Computed properties of KYIn2I2Cl4 (P1)

KYIn2I2Cl4 was built from KYIn2Cl6 (R3) by replacing 33.3% of the Cl by I in an ordered pattern.

Method
The geometry is from HSE06 (420 eV cutoff). Values from r2SCAN and the machine-learned potential PET-OMAD-S follow a separate relaxation.

Computing times, on virtual CPUs of a shared AMD EPYC server
Method | k-points | One run
HSE06 | 2×2×2 | 89 s on 1 CPU
r2SCAN | 4×4×4 | 2.6 min on 1 CPU
PET-OMAD-S | n/a | under 1 s on 1 CPU
One run is the wall time to compute the 10-atom cell from scratch, at fixed geometry with those k-points, plus any analysis of its bands, orbitals and charges, which differs between methods. Semilocal runs correct the energies, forces and stresses of HSE06 for a coarse k-mesh, and a single run's time leaves them out.

The cell's proportions changed by 24% as it relaxed. Spin-orbit coupling is left out of the properties listed below, though the crystal holds I. The formation energy's elemental references include the I2 molecule. The HSE06 k-mesh is coarse, which can put its gap about 0.05 eV off.

Structure
The crystal is triclinic (P1). Its primitive cell in POSCAR format:
KYIn2I2Cl4
1.0
4.5767 1.7937 7.0631
-3.9857 2.244 6.5587
0.7087 -4.63 7.0307
Cl I K Y In
4 2 1 1 2
Direct
0.1891 0.3678 0.8082
0.7293 0.2012 0.3621
0.3639 0.8142 0.6409
0.8444 0.6362 0.2588
0.3426 0.731 0.209
0.659 0.2837 0.8287
0.0097 0.0095 0.9904
0.5105 0.507 0.5076
0.7153 0.7294 0.6879
0.1587 0.2426 0.2288

Properties
Property | Method and value
Band gap (eV) | HSE06 gives 4.00, r2SCAN gives 3.42
Formation energy (eV/atom) | HSE06 gives −1.613, r2SCAN gives −1.714, PET-OMAD-S gives −1.485
Volume per atom (Å³) | HSE06 gives 38.89, r2SCAN gives 37.26, PET-OMAD-S gives 35.44
Bulk modulus (GPa) | PET-OMAD-S gives 9
Harmonic-mean hole mass (m_e) | r2SCAN gives 1.04

In HSE06 the gap is indirect.

Stability
At 0 K, HSE06 finds no imaginary vibration at the zone centre.